Relaxed structures: SbN9

In SbN9, every Sb atom was replaced by P, As or Bi. Each began in the structure of SbN9, and the atoms and the lattice relaxed within its symmetry.

PN9 (R-3), relaxed in rev-vdW-DF2 (VASP):
{"group": "R-3", "cell": {"a": 7.412, "c": 19.159}, "sites": [["N", "18f", 0.0223, 0.5214, 0.7518], ["N", "18f", 0.0288, 0.2227, 0.1295], ["N", "18f", 0.0407, 0.2647, 0.6222], ["P", "6c", 0, 0, 0.1731]]}

PN9 (R-3), relaxed in r2SCAN+D3(BJ) (VASP):
{"group": "R-3", "cell": {"a": 7.397, "c": 18.69}, "sites": [["N", "18f", 0.0212, 0.4995, 0.7514], ["N", "18f", 0.0285, 0.8071, 0.1293], ["N", "18f", 0.0383, 0.7772, 0.6226], ["P", "6c", 0, 0, 0.173]]}

AsN9 (R-3), relaxed in rev-vdW-DF2 (VASP):
{"group": "R-3", "cell": {"a": 7.192, "c": 19.771}, "sites": [["As", "6c", 0, 0, 0.1789], ["N", "18f", 0.0143, 0.5079, 0.7511], ["N", "18f", 0.0145, 0.7754, 0.1269], ["N", "18f", 0.0417, 0.7742, 0.6221]]}

AsN9 (R-3), relaxed in r2SCAN+D3(BJ) (VASP):
{"group": "R-3", "cell": {"a": 7.265, "c": 19.035}, "sites": [["As", "6c", 0, 0, 0.1792], ["N", "18f", 0.0142, 0.5095, 0.751], ["N", "18f", 0.0166, 0.2349, 0.1269], ["N", "18f", 0.0381, 0.2625, 0.6224]]}

BiN9 (R-3), relaxed in rev-vdW-DF2 (VASP):
{"group": "R-3", "cell": {"a": 7.056, "c": 19.392}, "sites": [["Bi", "6c", 0, 0, 0.2023], ["N", "18f", 0.0025, 0.4896, 0.7501], ["N", "18f", 0.0025, 0.2576, 0.1242], ["N", "18f", 0.0348, 0.2677, 0.6214]]}

BiN9 (R-3), relaxed in r2SCAN+D3(BJ) (VASP):
{"group": "R-3", "cell": {"a": 7.08, "c": 18.88}, "sites": [["Bi", "6c", 0, 0, 0.203], ["N", "18f", 0.002, 0.5112, 0.7498], ["N", "18f", 0.0035, 0.7483, 0.1241], ["N", "18f", 0.0332, 0.7697, 0.6221]]}

AsN9 (R-3), held on the lattice of SbN9, relaxed in HSE06+D3 (VASP):
{"group": "R-3", "cell": {"a": 7.201, "c": 20.152}, "sites": [["As", "6c", 0, 0, 0.1755], ["N", "18f", 0.0166, 0.5076, 0.7513], ["N", "18f", 0.0174, 0.2363, 0.1268], ["N", "18f", 0.0474, 0.2696, 0.6213]]}

AsN9 (R-3), held on the lattice of SbN9, relaxed in rev-vdW-DF2 (VASP):
{"group": "R-3", "cell": {"a": 7.071, "c": 19.722}, "sites": [["As", "6c", 0, 0, 0.1798], ["N", "18f", 0.0124, 0.5076, 0.7507], ["N", "18f", 0.0136, 0.7715, 0.1269], ["N", "18f", 0.0399, 0.7728, 0.623]]}

AsN9 (R-3), held on the lattice of SbN9, relaxed in r2SCAN+D3(BJ) (VASP):
{"group": "R-3", "cell": {"a": 7.123, "c": 19.149}, "sites": [["As", "6c", 0, 0, 0.1797], ["N", "18f", 0.0124, 0.5046, 0.7506], ["N", "18f", 0.0158, 0.7773, 0.127], ["N", "18f", 0.0368, 0.7739, 0.6232]]}
